Relaxed structures: GeWF6

In GeWF6, every W atom was replaced by Cr, Mo or Te. Each began in the structure of GeWF6, and the atoms and the lattice relaxed within its symmetry.

GeCrF6 (R-3m), held on the lattice of GeWF6, spin-polarized, relaxed in PBEsol:
{"group": "R-3m", "cell": {"a": 5.328, "c": 15.166}, "sites": [["Cr", "3b", 0, 0, 0.5], ["F", "18h", 0.0118, 0.5059, 0.7404], ["Ge", "3a", 0, 0, 0]]}
